Relaxed structures: CaLa2Ni4Ga2

Films of CaLa2Ni4Ga2 with (010) faces were cut to different thicknesses. Each has the bulk's composition, and bare surfaces. Indices refer to the conventional cell of the ordered crystal (C2/m). The in-plane lattice was held at the bulk's, and all atoms relaxed.

The (010) surface of CaLa2Ni4Ga2 (C2/m), 4.1 Å film, relaxed in r2SCAN:
18
Lattice="8.1988 -0.0091 0 -1.6959 10.152 0 0 0 15.0648" pbc="T T F"
Ga 6.773 1.464 6.12
La 2.898 1.663 6.097
La 3.605 8.48 6.097
Ga -0.27 8.679 6.12
Ca -0.848 5.076 6.6
Ni 0.634 2.484 6.891
Ni 5.869 7.659 6.891
Ni 2.366 4.246 7.469
Ni 4.137 5.897 7.469
Ni 4.985 0.821 7.596
Ni 1.518 9.322 7.596
Ni 6.717 2.583 8.174
Ni -0.214 7.56 8.174
Ca 0 0 8.465
Ga 0.578 3.603 8.945
Ga 5.925 6.54 8.945
La 4.453 3.404 8.967
La 2.05 6.739 8.967

The (010) surface of CaLa2Ni4Ga2 (C2/m), 4.1 Å film, relaxed in PBEsol:
18
Lattice="8.1145 0.0038 0 -1.6627 10.0341 0 0 0 15.0648" pbc="T T F"
Ga 6.919 1.178 6.146
La 2.891 1.656 6.116
La 3.561 8.382 6.116
Ga -0.467 8.859 6.146
Ca -0.831 5.017 6.424
Ni 0.687 2.411 7.041
Ni 5.765 7.627 7.041
Ni 2.302 4.241 7.474
Ni 4.15 5.797 7.474
Ni 4.981 0.78 7.591
Ni 1.47 9.258 7.591
Ni 6.597 2.609 8.024
Ni -0.145 7.428 8.024
Ca 0 0 8.641
La 4.393 3.365 8.948
Ga 0.364 3.842 8.919
Ga 6.087 6.196 8.919
La 2.059 6.673 8.948

The (010) surface of CaLa2Ni4Ga2 (C2/m), 6.2 Å film, relaxed in r2SCAN:
27
Lattice="8.1988 -0.0091 0 -1.6959 10.152 0 0 0 17.1295" pbc="T T F"
La 2.815 1.44 6.299
Ca -0.848 5.076 6.346
La 3.688 8.703 6.299
Ga 6.251 1.71 6.629
Ni 0.334 2.515 6.623
Ni 6.169 7.628 6.623
Ga 0.252 8.433 6.629
Ni 2.357 4.218 6.657
Ni 4.146 5.925 6.657
Ca 0 0 8.565
Ni 4.997 0.783 8.565
Ni 7.122 2.741 8.565
Ga 1.395 3.119 8.565
La 4.569 3.886 8.565
La 1.934 6.257 8.565
Ga 5.108 7.024 8.565
Ni -0.619 7.402 8.565
Ni 1.505 9.36 8.565
Ga 6.251 1.71 10.501
Ni 0.334 2.515 10.507
Ni 2.357 4.218 10.473
Ni 4.146 5.925 10.473
Ni 6.169 7.628 10.507
Ga 0.252 8.433 10.501
La 2.815 1.44 10.831
Ca -0.848 5.076 10.784
La 3.688 8.703 10.831

The (010) surface of CaLa2Ni4Ga2 (C2/m), 6.2 Å film, relaxed in PBEsol:
27
Lattice="8.1145 0.0038 0 -1.6627 10.0341 0 0 0 17.1295" pbc="T T F"
La 2.815 1.408 6.336
La 3.637 8.629 6.336
Ca -0.831 5.017 6.418
Ga 6.182 1.705 6.621
Ni 0.354 2.45 6.615
Ni 6.098 7.588 6.615
Ga 0.27 8.333 6.621
Ni 2.348 4.171 6.664
Ni 4.104 5.867 6.664
Ca 0 0 8.565
Ni 4.937 0.799 8.565
Ni 7.047 2.733 8.565
Ga 1.372 3.099 8.565
La 4.506 3.827 8.565
La 1.946 6.211 8.565
Ga 5.079 6.939 8.565
Ni -0.595 7.305 8.565
Ni 1.515 9.239 8.565
Ga 6.182 1.705 10.509
Ni 0.354 2.45 10.514
Ni 2.348 4.171 10.466
Ni 4.104 5.867 10.466
Ni 6.098 7.588 10.514
Ga 0.27 8.333 10.509
Ca -0.831 5.017 10.712
La 2.815 1.408 10.793
La 3.637 8.629 10.793

The (010) surface of CaLa2Ni4Ga2 (C2/m), 8.3 Å film, relaxed in r2SCAN:
36
Lattice="8.1988 -0.0091 0 -1.6959 10.152 0 0 0 19.1943" pbc="T T F"
La 2.777 1.45 6.252
La 3.726 8.693 6.252
Ca -0.848 5.076 6.398
Ga 6.344 1.726 6.507
Ga 0.159 8.417 6.507
Ni 0.43 2.554 6.673
Ni 6.073 7.589 6.673
Ni 2.331 4.237 6.755
Ni 4.172 5.906 6.755
Ni 5.01 0.826 8.34
Ni 1.493 9.317 8.34
Ca 0 0 8.482
Ni 7.108 2.65 8.549
Ni -0.606 7.493 8.549
La 4.516 3.85 8.568
La 1.987 6.293 8.568
Ga 1.283 3.241 8.725
Ga 5.22 6.902 8.725
Ga 6.067 1.826 10.469
Ga 0.435 8.317 10.469
La 2.835 1.217 10.626
Ni 0.242 2.417 10.645
Ni 6.261 7.726 10.645
La 3.668 8.926 10.626
Ca -0.848 5.076 10.712
Ni 2.34 4.241 10.854
Ni 4.162 5.902 10.854
Ni 5.02 0.83 12.439
Ni 1.483 9.313 12.439
Ni 6.921 2.513 12.521
Ni -0.418 7.63 12.521
Ga 1.007 3.341 12.687
Ga 5.496 6.802 12.687
Ca 0 0 12.796
La 4.574 3.617 12.943
La 1.929 6.526 12.943

The (010) surface of CaLa2Ni4Ga2 (C2/m), 8.3 Å film, relaxed in PBEsol:
36
Lattice="8.1145 0.0038 0 -1.6627 10.0341 0 0 0 19.1943" pbc="T T F"
La 2.795 1.423 6.31
La 3.657 8.615 6.31
Ga 6.255 1.714 6.503
Ca -0.831 5.017 6.469
Ga 0.196 8.324 6.503
Ni 0.43 2.491 6.668
Ni 6.022 7.547 6.668
Ni 2.322 4.188 6.76
Ni 4.13 5.85 6.76
Ni 4.957 0.835 8.372
Ni 1.495 9.203 8.372
Ca 0 0 8.491
Ni 7.024 2.638 8.549
Ni -0.572 7.4 8.549
La 4.466 3.804 8.586
La 1.986 6.233 8.586
Ga 1.273 3.209 8.713
Ga 5.179 6.829 8.713
Ga 6.011 1.811 10.482
Ga 0.441 8.226 10.482
La 2.817 1.216 10.608
Ni 0.259 2.383 10.645
Ni 6.193 7.655 10.645
La 3.635 8.821 10.608
Ca -0.831 5.017 10.703
Ni 2.327 4.186 10.822
Ni 4.125 5.852 10.822
Ni 4.961 0.833 12.435
Ni 1.49 9.205 12.435
Ni 6.853 2.53 12.527
Ni -0.401 7.508 12.527
Ca 0 0 12.725
Ga 1.028 3.307 12.691
Ga 5.424 6.731 12.691
La 4.489 3.598 12.884
La 1.963 6.44 12.884
